Crystal record: InAu7Ge2 (I4/mmm)

The starting structure is a calculated one from the Alexandria database (agm005868693).

Method
The geometry is from PBEsol (420 eV cutoff) under symmetry constraints. Single-point runs followed with the hybrid HSE06. Values from the machine-learned potential MACE-MPA-0 follow a separate relaxation.

Computing times, on virtual CPUs of a shared AMD EPYC server
Method | k-points | One run
PBEsol | 7×7×7 | 43 s on 1 CPU
r2SCAN | 7×7×7 | 34 s on 1 CPU
HSE06 | 7×7×7 | 45 s on 12 CPUs
MACE-MPA-0 | n/a | under 1 s on 1 CPU
One run is the wall time to compute the 10-atom cell from scratch, at fixed geometry with those k-points, plus any analysis of its bands, orbitals and charges, which differs between methods.

HSE06 tends to make a metal's bands too wide and its moments too large, so a GGA is often nearer to measurement. The density of states is a broadened average over interpolated bands, and can be 20% or more from the value at the Fermi level itself.

Structure
The crystal is tetragonal (I4/mmm). Its primitive cell in JSON:
{"lattice_angstrom": [[0.0, -4.3375, 0.0], [-4.3375, 0.0, 0.0], [2.1687, -2.1687, -9.859]], "species": ["Ge", "Ge", "In", "Au", "Au", "Au", "Au", "Au", "Au", "Au"], "fractional": [[0.1745, 0.8255, 0.651], [0.8255, 0.1745, 0.349], [0.5, 0.5, 0.0], [0.0, 0.0, 0.0], [0.75, 0.75, 0.5], [0.25, 0.25, 0.5], [0.5976, 0.9024, 0.8047], [0.4024, 0.0976, 0.1953], [0.0976, 0.4024, 0.8047], [0.9024, 0.5976, 0.1953]]}

Properties
Property | Method and value
Formation energy (eV/atom) | PBEsol gives −0.004, MACE-MPA-0 gives −0.010
Volume per atom (Å³) | PBEsol gives 18.55, MACE-MPA-0 gives 19.76
Bulk modulus (GPa) | PBEsol gives 119
Density of states at E_F (states/eV per atom) | PBEsol gives 0.36, HSE06 gives 0.29
Shear modulus (GPa) | PBEsol gives 11
Debye temperature from elasticity (K) | PBEsol gives 113

It has no band gap in PBEsol. It has none in HSE06 either.

Stability
At 0 K, PBEsol finds no imaginary vibration at the zone centre, though MACE-MPA-0 finds almost no stiffness against one strain.